Relaxed structures: Ge7Sn

One point defect at a time was put into Ge7Sn: Ge-on-Sn antisite; Ge vacancy (site 1 of 7); Ge vacancy (site 6 of 7). The perfect cell has 32 atoms. Its lattice was held, and the atoms relaxed.

A neutral Ge-on-Sn antisite in Ge7Sn (Pmn21), 32-atom cell, relaxed in r2SCAN (our DFT code):
32
Lattice="-4.0843 0 7.0754 4.0843 0 7.0754 0 13.4676 0" pbc="T T T"
Ge 0 12.32 1.081
Ge 0 1.327 1.165
Ge 0 5.409 1.171
Ge 0 7.902 1.166
Ge -2.123 1.232 4.689
Ge 2.123 1.232 4.689
Ge -2.057 5.506 4.72
Ge 2.057 5.506 4.72
Ge -2.051 7.999 4.731
Ge 2.051 7.999 4.731
Ge -2.057 12.22 4.795
Ge 2.057 12.22 4.795
Sn 0 2.153 5.876
Ge 0 4.765 5.885
Ge 0 8.846 5.906
Ge 0 11.382 5.906
Ge 0 12.285 8.178
Ge 0 1.277 8.323
Ge 0 5.462 8.26
Ge 0 7.943 8.252
Ge -2.037 4.623 9.447
Ge 2.037 4.623 9.447
Ge -2.05 8.703 9.427
Ge 2.05 8.703 9.427
Sn -2.054 11.332 9.418
Sn 2.054 11.332 9.418
Ge -2.031 2.111 9.45
Ge 2.031 2.111 9.45
Ge 0 2.135 12.953
Ge 0 4.629 12.957
Ge 0 8.839 12.99
Ge 0 11.355 12.989

A neutral Ge-on-Sn antisite in Ge7Sn (Pmn21), 32-atom cell, relaxed in PBEsol (our DFT code):
32
Lattice="-4.0826 0 7.066 4.0826 0 7.066 0 13.4398 0" pbc="T T T"
Ge 0 12.308 1.071
Ge 0 1.34 1.161
Ge 0 5.386 1.171
Ge 0 7.878 1.164
Ge -2.124 1.228 4.68
Ge 2.124 1.228 4.68
Ge -2.057 5.494 4.715
Ge 2.057 5.494 4.715
Ge -2.05 7.986 4.728
Ge 2.05 7.986 4.728
Ge -2.056 12.192 4.785
Ge 2.056 12.192 4.785
Sn 0 2.155 5.866
Ge 0 4.765 5.877
Ge 0 8.819 5.902
Ge 0 11.35 5.898
Ge 0 7.927 8.243
Ge 0 12.264 8.163
Ge 0 1.282 8.31
Ge 0 5.443 8.252
Ge -2.031 2.113 9.441
Ge 2.031 2.113 9.441
Ge -2.035 4.623 9.438
Ge 2.035 4.623 9.438
Ge -2.052 8.673 9.415
Ge 2.052 8.673 9.415
Sn -2.057 11.299 9.404
Sn 2.057 11.299 9.404
Ge 0 2.138 12.934
Ge 0 4.628 12.939
Ge 0 8.813 12.977
Ge 0 11.323 12.971

A neutral Ge-on-Sn antisite in Ge7Sn (Pmn21), 32-atom cell, relaxed in LDA (CP2K):
32
Lattice="-4.0216 0 6.959 4.0216 0 6.959 0 13.2484 0" pbc="T T T"
Ge 0 1.311 1.145
Ge 0 7.772 1.148
Ge 0 12.121 1.064
Ge 0 5.317 1.153
Ge -2.089 1.215 4.61
Ge 2.089 1.215 4.61
Ge -2.025 5.414 4.643
Ge 2.025 5.414 4.643
Ge -2.019 7.869 4.655
Ge 2.019 7.869 4.655
Ge -2.025 12.021 4.713
Ge 2.025 12.021 4.713
Sn 0 2.12 5.778
Ge 0 4.688 5.789
Ge 0 8.695 5.81
Ge 0 11.19 5.809
Ge 0 12.083 8.045
Ge 0 5.37 8.125
Ge 0 7.816 8.117
Ge 0 1.259 8.181
Ge -2 2.082 9.294
Ge 2 2.082 9.294
Ge -2.005 4.555 9.292
Ge 2.005 4.555 9.292
Ge -2.019 8.558 9.272
Ge 2.019 8.558 9.272
Sn -2.024 11.143 9.265
Sn 2.024 11.143 9.265
Ge 0 2.106 12.74
Ge 0 4.56 12.745
Ge 0 8.689 12.778
Ge 0 11.164 12.775

A neutral Ge vacancy (site 1 of 7) in Ge7Sn (Pmn21), 32-atom cell, relaxed in r2SCAN (our DFT code):
31
Lattice="-4.0843 0 7.0754 4.0843 0 7.0754 0 13.4676 0" pbc="T T T"
Ge 0.001 1.175 1.126
Ge -0.319 12.158 1.125
Ge -0.017 5.498 1.151
Ge -0.046 8.03 1.226
Sn -2.042 11.776 4.044
Ge -2.042 1.058 4.353
Ge 2.042 1.118 4.532
Ge -2.042 5.528 4.666
Ge 2.042 5.495 4.655
Ge 2.042 7.978 4.705
Ge 2.042 12.106 4.653
Ge -2.042 8.018 4.819
Sn -0.05 2.068 5.744
Ge -0.004 4.725 5.84
Ge 0.024 11.35 5.833
Ge 0.05 8.844 5.933
Ge -0.001 1.175 8.202
Ge 0.017 5.498 8.227
Ge 0.319 12.158 8.2
Ge 0.046 8.03 8.302
Ge 2.042 2.15 9.245
Sn -2.042 11.388 9.217
Ge -2.042 2.065 9.332
Ge -2.042 4.612 9.38
Ge 2.042 4.64 9.388
Ge -2.042 8.754 9.416
Ge 2.042 8.928 9.588
Sn 0.05 2.068 12.819
Ge 0.004 4.725 12.916
Ge -0.024 11.35 12.909
Ge -0.05 8.844 13.008

A neutral Ge vacancy (site 1 of 7) in Ge7Sn (Pmn21), 32-atom cell, relaxed in PBEsol (our DFT code):
31
Lattice="-4.0826 0 7.066 4.0826 0 7.066 0 13.4398 0" pbc="T T T"
Ge -0.012 1.149 1.148
Ge -0.016 5.495 1.157
Ge -0.056 8.026 1.225
Ge -0.418 12.099 1.151
Sn -2.041 11.73 3.992
Ge -2.041 1.032 4.353
Ge 2.041 1.099 4.532
Ge 2.041 5.482 4.646
Ge 2.041 12.062 4.609
Ge -2.041 5.525 4.664
Ge 2.041 7.968 4.689
Ge -2.041 8.015 4.793
Sn -0.055 2.06 5.759
Ge -0.005 4.718 5.842
Ge 0.02 11.338 5.825
Ge 0.047 8.832 5.922
Ge 0.012 1.149 8.214
Ge 0.016 5.495 8.223
Ge 0.418 12.099 8.217
Ge 0.056 8.026 8.291
Sn -2.041 11.383 9.142
Ge 2.041 2.156 9.244
Ge -2.041 2.049 9.32
Ge -2.041 4.596 9.365
Ge 2.041 4.642 9.383
Ge -2.041 8.746 9.392
Ge 2.041 8.978 9.56
Sn 0.055 2.06 12.825
Ge 0.005 4.718 12.908
Ge -0.02 11.338 12.891
Ge -0.047 8.832 12.988

A neutral Ge vacancy (site 1 of 7) in Ge7Sn (Pmn21), 32-atom cell, relaxed in LDA (CP2K):
31
Lattice="-4.0216 0 6.959 4.0216 0 6.959 0 13.2484 0" pbc="T T T"
Ge -0.008 1.138 1.12
Ge -0.016 5.415 1.134
Ge -0.379 11.931 1.133
Ge -0.051 7.909 1.205
Sn -2.011 11.587 3.96
Ge -2.011 1.04 4.292
Ge 2.011 1.094 4.461
Ge -2.011 5.441 4.588
Ge 2.011 5.403 4.575
Ge 2.011 7.849 4.62
Ge 2.011 11.899 4.551
Ge -2.011 7.892 4.719
Sn -0.047 2.03 5.667
Ge -0.005 4.644 5.748
Ge 0.024 11.171 5.739
Ge 0.046 8.703 5.83
Ge 0.008 1.138 8.079
Ge 0.016 5.415 8.093
Ge 0.379 11.931 8.092
Ge 0.051 7.909 8.164
Sn -2.011 11.211 9.034
Ge 2.011 2.121 9.099
Ge -2.011 2.023 9.175
Ge -2.011 4.533 9.222
Ge 2.011 4.571 9.234
Ge -2.011 8.62 9.253
Ge 2.011 8.839 9.416
Sn 0.047 2.03 12.626
Ge 0.005 4.644 12.707
Ge -0.024 11.171 12.698
Ge -0.046 8.703 12.789

A neutral Ge vacancy (site 6 of 7) in Ge7Sn (Pmn21), 32-atom cell, relaxed in r2SCAN (our DFT code):
31
Lattice="-4.0843 0 7.0754 4.0843 0 7.0754 0 13.4676 0" pbc="T T T"
Ge 0.029 5.453 1.074
Ge -0.004 1.264 1.229
Ge -0.023 7.927 1.227
Ge -0.068 12.244 1.188
Ge -2.042 5.871 4.43
Ge -2.042 1.153 4.606
Ge 2.042 1.227 4.636
Ge 2.042 5.558 4.642
Ge 2.042 8.039 4.767
Ge 2.042 12.223 4.828
Ge -2.042 12.169 4.908
Ge -0.08 4.888 5.729
Sn -0.036 2.219 5.844
Ge -0.04 8.816 5.949
Ge 0.044 11.327 5.998
Ge -0.029 5.453 8.15
Ge 0.004 1.264 8.304
Ge 0.023 7.927 8.303
Ge 0.068 12.244 8.264
Ge 2.042 4.63 9.302
Ge -2.042 2.1 9.435
Ge 2.042 2.11 9.423
Ge -2.042 4.617 9.372
Sn -2.042 11.322 9.448
Ge -2.042 8.69 9.461
Sn 2.042 11.101 9.597
Ge 2.042 8.364 9.748
Ge 0.08 4.888 12.805
Sn 0.036 2.219 12.919
Ge 0.04 8.816 13.024
Ge -0.044 11.327 13.073

A neutral Ge vacancy (site 6 of 7) in Ge7Sn (Pmn21), 32-atom cell, relaxed in PBEsol (our DFT code):
31
Lattice="-4.0826 0 7.066 4.0826 0 7.066 0 13.4398 0" pbc="T T T"
Ge 0.03 5.451 1.089
Ge -0.005 1.259 1.227
Ge -0.03 7.933 1.225
Ge -0.072 12.211 1.169
Ge -2.041 5.902 4.44
Ge -2.041 1.154 4.604
Ge 2.041 1.215 4.648
Ge 2.041 5.563 4.63
Ge 2.041 8.047 4.786
Ge 2.041 12.18 4.82
Ge -2.041 12.147 4.902
Ge -0.077 4.912 5.731
Sn -0.04 2.238 5.836
Ge -0.13 8.742 5.895
Ge 0.035 11.264 5.97
Ge -0.03 5.451 8.155
Ge 0.072 12.211 8.235
Ge 0.005 1.259 8.293
Ge 0.03 7.933 8.291
Ge 2.041 4.641 9.301
Ge -2.041 2.09 9.427
Ge 2.041 2.118 9.411
Ge -2.041 4.607 9.365
Sn -2.041 11.29 9.422
Ge -2.041 8.656 9.459
Sn 2.041 11.064 9.579
Ge 2.041 8.328 9.783
Ge 0.077 4.912 12.797
Sn 0.04 2.238 12.902
Ge 0.13 8.742 12.961
Ge -0.035 11.264 13.036

A neutral Ge vacancy (site 6 of 7) in Ge7Sn (Pmn21), 32-atom cell, relaxed in LDA (CP2K):
31
Lattice="-4.0216 0 6.959 4.0216 0 6.959 0 13.2484 0" pbc="T T T"
Ge 0.027 5.375 1.077
Ge -0.005 1.24 1.205
Ge -0.025 7.819 1.205
Ge -0.059 12.032 1.15
Ge -2.011 5.813 4.387
Ge -2.011 1.146 4.535
Ge 2.011 1.198 4.574
Ge 2.011 5.483 4.571
Ge 2.011 7.93 4.717
Ge 2.011 12.004 4.746
Ge -2.011 11.98 4.811
Sn -0.035 2.19 5.747
Ge -0.073 4.82 5.652
Ge -0.136 8.624 5.805
Ge 0.027 11.112 5.876
Ge -0.027 5.375 8.036
Ge 0.059 12.032 8.109
Ge 0.005 1.24 8.164
Ge 0.025 7.819 8.164
Ge -2.011 4.542 9.228
Ge 2.011 4.569 9.171
Ge -2.011 2.062 9.28
Ge 2.011 2.084 9.265
Ge -2.011 8.536 9.321
Sn -2.011 11.127 9.286
Sn 2.011 10.932 9.42
Ge 2.011 8.24 9.62
Ge 0.073 4.82 12.611
Sn 0.035 2.19 12.706
Ge 0.136 8.624 12.764
Ge -0.027 11.112 12.835
